Relaxed structures: TiTaNbN3

Shear strain was applied to TiTaNbN3 between [010] and [100]. The strain is the decrease of the right angle between them, in hundredths of a radian. Indices refer to the conventional cell of the ordered crystal (Imm2). Only the atoms relaxed in the strained cells.

TiTaNbN3 (Imm2), unstable to distortion according to a learned potential, relaxed in PBEsol (VASP):
{"group": "Imm2", "cell": {"a": 3.046, "b": 4.321, "c": 9.229}, "sites": [["N", "2a", 0, 0, 0.01], ["N", "2a", 0, 0, 0.3272], ["N", "2a", 0, 0, 0.6608], ["Nb", "2b", 0, 0.5, 0.3348], ["Ta", "2b", 0, 0.5, 0.9942], ["Ti", "2b", 0, 0.5, 0.673]]}

TiTaNbN3 (Imm2), +1.2% shear strain between [010] and [100], relaxed in PBEsol (VASP):
{"group": "C2", "cell": {"a": 5.257, "b": 9.229, "c": 3.046, "beta": 124.72}, "sites": [["N", "2a", 0, 0.01, 0], ["N", "2a", 0, 0.3272, 0], ["N", "2a", 0, 0.6608, 0], ["Nb", "2b", 0, 0.8348, 0.5], ["Ta", "2b", 0, 0.4942, 0.5], ["Ti", "2b", 0, 0.173, 0.5]]}

TiTaNbN3 (Imm2), +2.4% shear strain between [010] and [100], relaxed in PBEsol (VASP):
{"group": "C2", "cell": {"a": 5.227, "b": 9.229, "c": 3.047, "beta": 124.26}, "sites": [["N", "2b", 0, 0.0099, 0.5], ["N", "2b", 0, 0.3272, 0.5], ["N", "2b", 0, 0.6609, 0.5], ["Nb", "2a", 0, 0.8347, 0], ["Ta", "2a", 0, 0.4943, 0], ["Ti", "2a", 0, 0.1729, 0]]}

TiTaNbN3 (Imm2), +3.6% shear strain between [010] and [100], relaxed in PBEsol (VASP):
{"group": "C2", "cell": {"a": 5.198, "b": 9.229, "c": 3.047, "beta": 123.8}, "sites": [["N", "2a", 0, 0.0099, 0], ["N", "2a", 0, 0.3273, 0], ["N", "2a", 0, 0.6609, 0], ["Nb", "2b", 0, 0.8347, 0.5], ["Ta", "2b", 0, 0.4944, 0.5], ["Ti", "2b", 0, 0.1729, 0.5]]}
